Relaxed structures: GeSi2N4

In GeSi2N4, every Si atom was replaced by Sn or Hf. Each began in the structure of GeSi2N4, and the atoms and the lattice relaxed within its symmetry.

GeSi2N4 (R3m), relaxed in PBEsol (VASP):
{"group": "R3m", "cell": {"a": 5.58, "c": 13.742}, "sites": [["Ge", "3a", 0, 0, 0.375], ["Ge", "3a", 0, 0, 0.9988], ["N", "3a", 0, 0, 0.1353], ["N", "3a", 0, 0, 0.6187], ["N", "9b", 0.014, 0.507, 0.1309], ["N", "9b", 0.179, 0.3581, 0.951], ["Si", "3a", 0, 0, 0.7515], ["Si", "9b", 0.0005, 0.5002, 0.875]]}

GeSi2N4 (R3m), relaxed in rev-vdW-DF2 (CP2K):
{"group": "R3m", "cell": {"a": 5.626, "c": 13.864}, "sites": [["Ge", "3a", 0, 0, 0.3749], ["Ge", "3a", 0, 0, 0.9984], ["N", "3a", 0, 0, 0.1358], ["N", "3a", 0, 0, 0.6186], ["N", "9b", 0.0143, 0.5072, 0.1313], ["N", "9b", 0.1797, 0.3595, 0.9504], ["Si", "3a", 0, 0, 0.7519], ["Si", "9b", 0.0009, 0.5005, 0.8751]]}

GeSn2N4 (R3m), relaxed in PBEsol (VASP):
{"group": "R3m", "cell": {"a": 6.228, "c": 15.188}, "sites": [["Ge", "3a", 0, 0, 0.0024], ["Ge", "3a", 0, 0, 0.3772], ["N", "3a", 0, 0, 0.128], ["N", "3a", 0, 0, 0.6153], ["N", "9b", 0.0335, 0.5168, 0.1231], ["N", "9b", 0.1742, 0.3485, 0.9612], ["Sn", "3a", 0, 0, 0.7485], ["Sn", "9b", 0.0001, 0.5001, 0.8752]]}

GeSn2N4 (R3m), relaxed in rev-vdW-DF2 (CP2K):
{"group": "R3m", "cell": {"a": 6.345, "c": 15.435}, "sites": [["Ge", "3a", 0, 0, 0.0026], ["Ge", "3a", 0, 0, 0.3771], ["N", "3a", 0, 0, 0.1287], ["N", "3a", 0, 0, 0.6148], ["N", "9b", 0.034, 0.517, 0.1235], ["N", "9b", 0.1754, 0.3509, 0.9609], ["Sn", "3a", 0, 0, 0.7481], ["Sn", "9b", 0.1669, 0.3338, 0.2085]]}

GeHf2N4 (R3m), unstable to distortion according to a learned potential, relaxed in LDA (GPAW):
{"group": "R3m", "cell": {"a": 6.289, "c": 14.616}, "sites": [["Ge", "3a", 0, 0, 0.002], ["Ge", "3a", 0, 0, 0.3823], ["Hf", "3a", 0, 0, 0.7577], ["Hf", "9b", 0.0009, 0.5005, 0.8785], ["N", "3a", 0, 0, 0.1298], ["N", "3a", 0, 0, 0.622], ["N", "9b", 0.0092, 0.5046, 0.6193], ["N", "9b", 0.0382, 0.5191, 0.1209]]}

GeHf2N4 (R3m), unstable to distortion according to a learned potential, relaxed in rev-vdW-DF2 (CP2K):
{"group": "R3m", "cell": {"a": 6.341, "c": 14.859}, "sites": [["Ge", "3a", 0, 0, 0.0021], ["Ge", "3a", 0, 0, 0.3815], ["Hf", "3a", 0, 0, 0.7555], ["Hf", "9b", 0.0005, 0.5003, 0.8777], ["N", "3a", 0, 0, 0.1305], ["N", "3a", 0, 0, 0.6209], ["N", "9b", 0.0043, 0.5022, 0.6194], ["N", "9b", 0.0353, 0.5176, 0.1228]]}
